Relaxed structures: W2Mo2S7Te

In W2Mo2S7Te, one S atom in 21 (site 1 of 7) was replaced by N, P or I. All runs used one cell of 36 atoms, in which the atoms and the lattice relaxed.

W2Mo2S7Te (P3m1), relaxed in r2SCAN+D3(BJ):
{"group": "P3m1", "cell": {"a": 3.211, "c": 25.169}, "sites": [["Mo", "1c", "2/3", "1/3", 0.1324], ["Mo", "1c", "2/3", "1/3", 0.6212], ["S", "1b", "1/3", "2/3", 0.0711], ["S", "1b", "1/3", "2/3", 0.1936], ["S", "1b", "1/3", "2/3", 0.56], ["S", "1b", "1/3", "2/3", 0.6825], ["S", "1c", "2/3", "1/3", 0.3153], ["S", "1c", "2/3", "1/3", 0.4382], ["S", "1c", "2/3", "1/3", 0.8035], ["Te", "1c", "2/3", "1/3", 0.9416], ["W", "1b", "1/3", "2/3", 0.3767], ["W", "1b", "1/3", "2/3", 0.8639]]}

W2Mo2S7Te (P3m1), relaxed in rVV10:
{"group": "P3m1", "cell": {"a": 3.261, "c": 25.327}, "sites": [["Mo", "1c", "2/3", "1/3", 0.1328], ["Mo", "1c", "2/3", "1/3", 0.621], ["S", "1b", "1/3", "2/3", 0.0712], ["S", "1b", "1/3", "2/3", 0.1945], ["S", "1b", "1/3", "2/3", 0.5594], ["S", "1b", "1/3", "2/3", 0.6827], ["S", "1c", "2/3", "1/3", 0.3149], ["S", "1c", "2/3", "1/3", 0.4389], ["S", "1c", "2/3", "1/3", 0.8024], ["Te", "1c", "2/3", "1/3", 0.942], ["W", "1b", "1/3", "2/3", 0.3769], ["W", "1b", "1/3", "2/3", 0.8634]]}

W2Mo2S7Te (P3m1), relaxed in r2SCAN+rVV10:
{"group": "P3m1", "cell": {"a": 3.214, "c": 25.345}, "sites": [["Mo", "1c", "2/3", "1/3", 0.3789], ["Mo", "1c", "2/3", "1/3", 0.8676], ["S", "1b", "1/3", "2/3", 0.318], ["S", "1b", "1/3", "2/3", 0.4397], ["S", "1b", "1/3", "2/3", 0.8067], ["S", "1b", "1/3", "2/3", 0.9285], ["S", "1c", "2/3", "1/3", 0.1961], ["S", "1c", "2/3", "1/3", 0.5622], ["S", "1c", "2/3", "1/3", 0.6843], ["Te", "1c", "2/3", "1/3", 0.0588], ["W", "1b", "1/3", "2/3", 0.136], ["W", "1b", "1/3", "2/3", 0.6233]]}

N substituting for S (site 1 of 7) in W2Mo2S7Te (P3m1), 1 in 21, relaxed in r2SCAN+D3(BJ):
{"group": "P31m", "cell": {"a": 5.547, "c": 25.034}, "sites": [["Mo", "3c", 0, 0.3148, 0.6242], ["Mo", "3c", 0, 0.3333, 0.1325], ["N", "1a", 0, 0, 0.6637], ["S", "1a", 0, 0, 0.0708], ["S", "1a", 0, 0, 0.1941], ["S", "1a", 0, 0, 0.5569], ["S", "2b", "1/3", "2/3", 0.0708], ["S", "2b", "1/3", "2/3", 0.1941], ["S", "2b", "1/3", "2/3", 0.5646], ["S", "2b", "1/3", "2/3", 0.6852], ["S", "3c", 0, 0.3331, 0.8015], ["S", "3c", 0, 0.3331, 0.3162], ["S", "3c", 0, 0.3339, 0.4399], ["Te", "3c", 0, 0.3334, 0.9405], ["W", "1a", 0, 0, 0.3782], ["W", "1a", 0, 0, 0.8622], ["W", "2b", "1/3", "2/3", 0.378], ["W", "2b", "1/3", "2/3", 0.8621]]}

N substituting for S (site 1 of 7) in W2Mo2S7Te (P3m1), 1 in 21, relaxed in rVV10:
{"group": "P31m", "cell": {"a": 5.631, "c": 25.217}, "sites": [["Mo", "3c", 0, 0.3148, 0.6239], ["Mo", "3c", 0, 0.3333, 0.1329], ["N", "1a", 0, 0, 0.6634], ["S", "1a", 0, 0, 0.0708], ["S", "1a", 0, 0, 0.195], ["S", "1a", 0, 0, 0.556], ["S", "2b", "1/3", "2/3", 0.0708], ["S", "2b", "1/3", "2/3", 0.195], ["S", "2b", "1/3", "2/3", 0.5639], ["S", "2b", "1/3", "2/3", 0.6854], ["S", "3c", 0, 0.3331, 0.8007], ["S", "3c", 0, 0.3331, 0.3158], ["S", "3c", 0, 0.334, 0.4405], ["Te", "3c", 0, 0.3334, 0.941], ["W", "1a", 0, 0, 0.3782], ["W", "1a", 0, 0, 0.8618], ["W", "2b", "1/3", "2/3", 0.3781], ["W", "2b", "1/3", "2/3", 0.8618]]}

N substituting for S (site 1 of 7) in W2Mo2S7Te (P3m1), 1 in 21, relaxed in r2SCAN+rVV10:
{"group": "P31m", "cell": {"a": 5.553, "c": 25.191}, "sites": [["Mo", "3c", 0, 0.3147, 0.6243], ["Mo", "3c", 0, 0.3333, 0.1324], ["N", "1a", 0, 0, 0.6635], ["S", "1a", 0, 0, 0.071], ["S", "1a", 0, 0, 0.1937], ["S", "1a", 0, 0, 0.5572], ["S", "2b", "1/3", "2/3", 0.071], ["S", "2b", "1/3", "2/3", 0.1938], ["S", "2b", "1/3", "2/3", 0.5649], ["S", "2b", "1/3", "2/3", 0.685], ["S", "3c", 0, 0.3331, 0.8019], ["S", "3c", 0, 0.3331, 0.3166], ["S", "3c", 0, 0.3339, 0.4396], ["Te", "3c", 0, 0.3334, 0.9401], ["W", "1a", 0, 0, 0.3782], ["W", "1a", 0, 0, 0.8622], ["W", "2b", "1/3", "2/3", 0.378], ["W", "2b", "1/3", "2/3", 0.8622]]}

P substituting for S (site 1 of 7) in W2Mo2S7Te (P3m1), 1 in 21, relaxed in r2SCAN+D3(BJ):
{"group": "P31m", "cell": {"a": 5.575, "c": 24.906}, "sites": [["Mo", "3c", 0, 0.6666, 0.3776], ["Mo", "3c", 0, 0.6667, 0.8677], ["P", "1a", 0, 0, 0.316], ["S", "1a", 0, 0, 0.439], ["S", "1a", 0, 0, 0.8059], ["S", "1a", 0, 0, 0.9295], ["S", "2b", "1/3", "2/3", 0.3166], ["S", "2b", "1/3", "2/3", 0.4394], ["S", "2b", "1/3", "2/3", 0.8059], ["S", "2b", "1/3", "2/3", 0.9295], ["S", "3c", 0, 0.6666, 0.6834], ["S", "3c", 0, 0.6667, 0.5595], ["S", "3c", 0, 0.6684, 0.1997], ["Te", "3c", 0, 0.6662, 0.0605], ["W", "1a", 0, 0, 0.1387], ["W", "1a", 0, 0, 0.6215], ["W", "2b", "1/3", "2/3", 0.1392], ["W", "2b", "1/3", "2/3", 0.6215]]}

P substituting for S (site 1 of 7) in W2Mo2S7Te (P3m1), 1 in 21, relaxed in rVV10:
{"group": "P31m", "cell": {"a": 5.661, "c": 25.127}, "sites": [["Mo", "3c", 0, 0.3332, 0.6217], ["Mo", "3c", 0, 0.3333, 0.1328], ["P", "1a", 0, 0, 0.6836], ["S", "1a", 0, 0, 0.0708], ["S", "1a", 0, 0, 0.195], ["S", "1a", 0, 0, 0.56], ["S", "2b", "1/3", "2/3", 0.0708], ["S", "2b", "1/3", "2/3", 0.195], ["S", "2b", "1/3", "2/3", 0.5596], ["S", "2b", "1/3", "2/3", 0.683], ["S", "3c", 0, 0.3317, 0.8002], ["S", "3c", 0, 0.3333, 0.4406], ["S", "3c", 0, 0.3334, 0.316], ["Te", "3c", 0, 0.3337, 0.9405], ["W", "1a", 0, 0, 0.3782], ["W", "1a", 0, 0, 0.8615], ["W", "2b", "1/3", "2/3", 0.3782], ["W", "2b", "1/3", "2/3", 0.8611]]}

P substituting for S (site 1 of 7) in W2Mo2S7Te (P3m1), 1 in 21, relaxed in r2SCAN+rVV10:
{"group": "P31m", "cell": {"a": 5.582, "c": 25.059}, "sites": [["Mo", "3c", 0, 0.3333, 0.1322], ["Mo", "3c", 0, 0.3334, 0.6225], ["P", "1a", 0, 0, 0.6838], ["S", "1a", 0, 0, 0.0707], ["S", "1a", 0, 0, 0.1937], ["S", "1a", 0, 0, 0.5614], ["S", "2b", "1/3", "2/3", 0.0707], ["S", "2b", "1/3", "2/3", 0.1937], ["S", "2b", "1/3", "2/3", 0.561], ["S", "2b", "1/3", "2/3", 0.6832], ["S", "3c", 0, 0.3318, 0.8006], ["S", "3c", 0, 0.3333, 0.4402], ["S", "3c", 0, 0.3334, 0.3169], ["Te", "3c", 0, 0.3337, 0.939], ["W", "1a", 0, 0, 0.3785], ["W", "1a", 0, 0, 0.8612], ["W", "2b", "1/3", "2/3", 0.3785], ["W", "2b", "1/3", "2/3", 0.8609]]}
